Relaxed structures: Cd2HgZnTe4

In Cd2HgZnTe4, one Hg atom in 4 was replaced by Al, In or Sb. All runs used one cell of 32 atoms, in which the atoms and the lattice relaxed.

Al substituting for Hg in Cd2HgZnTe4 (P-42m), 1 in 4, relaxed in r2SCAN:
{"group": "I-42m", "cell": {"a": 12.907, "c": 12.888}, "sites": [["Al", "2a", 0, 0, 0], ["Cd", "16j", 0.0027, 0.2485, 0.2506], ["Hg", "2b", 0, 0, 0.5], ["Hg", "4c", 0, 0.5, 0], ["Te", "8i", 0.1223, 0.1223, 0.886], ["Te", "8i", 0.1342, 0.1342, 0.3822], ["Te", "16j", 0.1306, 0.368, 0.6224], ["Zn", "8i", 0.2478, 0.2478, 0.0044]]}

Al substituting for Hg in Cd2HgZnTe4 (P-42m), 1 in 4, relaxed in PBEsol:
{"group": "I-42m", "cell": {"a": 12.773, "c": 12.761}, "sites": [["Al", "2a", 0, 0, 0], ["Cd", "16j", 0.0026, 0.2485, 0.2501], ["Hg", "2b", 0, 0, 0.5], ["Hg", "4c", 0, 0.5, 0], ["Te", "8i", 0.1235, 0.1235, 0.8853], ["Te", "8i", 0.1335, 0.1335, 0.3819], ["Te", "16j", 0.1301, 0.3682, 0.6223], ["Zn", "8i", 0.248, 0.248, 0.0039]]}

In substituting for Hg in Cd2HgZnTe4 (P-42m), 1 in 4, relaxed in r2SCAN:
{"group": "I-42m", "cell": {"a": 12.966, "c": 12.912}, "sites": [["Cd", "16j", 0.0014, 0.2513, 0.2514], ["Hg", "2b", 0, 0, 0.5], ["Hg", "4c", 0, 0.5, 0], ["In", "2a", 0, 0, 0], ["Te", "8i", 0.131, 0.131, 0.3801], ["Te", "8i", 0.133, 0.133, 0.8778], ["Te", "16j", 0.1309, 0.3691, 0.6202], ["Zn", "8i", 0.2486, 0.2486, 0.5015]]}

In substituting for Hg in Cd2HgZnTe4 (P-42m), 1 in 4, relaxed in PBEsol:
{"group": "I-42m", "cell": {"a": 12.833, "c": 12.788}, "sites": [["Cd", "16j", 0.0015, 0.2512, 0.2512], ["Hg", "2b", 0, 0, 0.5], ["Hg", "4c", 0, 0.5, 0], ["In", "2a", 0, 0, 0], ["Te", "8i", 0.1306, 0.1306, 0.38], ["Te", "8i", 0.1335, 0.1335, 0.8772], ["Te", "16j", 0.1305, 0.3693, 0.6203], ["Zn", "8i", 0.2485, 0.2485, 0.5017]]}

Sb substituting for Hg in Cd2HgZnTe4 (P-42m), 1 in 4, relaxed in r2SCAN:
{"group": "I-42m", "cell": {"a": 13.134, "c": 12.621}, "sites": [["Cd", "16j", 0.0007, 0.2508, 0.2443], ["Hg", "2b", 0, 0, 0.5], ["Hg", "4c", 0, 0.5, 0], ["Sb", "2a", 0, 0, 0], ["Te", "8i", 0.1263, 0.1263, 0.3738], ["Te", "8i", 0.1422, 0.1422, 0.8844], ["Te", "16j", 0.1276, 0.3666, 0.6201], ["Zn", "8i", 0.2394, 0.2394, 0.5017]]}

Sb substituting for Hg in Cd2HgZnTe4 (P-42m), 1 in 4, relaxed in PBEsol:
{"group": "I-42m", "cell": {"a": 12.996, "c": 12.524}, "sites": [["Cd", "16j", 0.0009, 0.2508, 0.2447], ["Hg", "2b", 0, 0, 0.5], ["Hg", "4c", 0, 0.5, 0], ["Sb", "2a", 0, 0, 0], ["Te", "8i", 0.1265, 0.1265, 0.3741], ["Te", "8i", 0.1419, 0.1419, 0.8834], ["Te", "16j", 0.1275, 0.3669, 0.6202], ["Zn", "8i", 0.2397, 0.2397, 0.5023]]}

Sb substituting for Hg in Cd2HgZnTe4 (P-42m), 1 in 4, relaxed in r2SCAN+rVV10:
{"group": "I-42m", "cell": {"a": 13.07, "c": 12.49}, "sites": [["Cd", "16j", 0.0006, 0.2505, 0.2425], ["Hg", "2b", 0, 0, 0.5], ["Hg", "4c", 0, 0.5, 0], ["Sb", "2a", 0, 0, 0], ["Te", "8i", 0.1256, 0.1256, 0.3726], ["Te", "8i", 0.143, 0.143, 0.886], ["Te", "16j", 0.1268, 0.366, 0.6203], ["Zn", "8i", 0.2379, 0.2379, 0.5022]]}
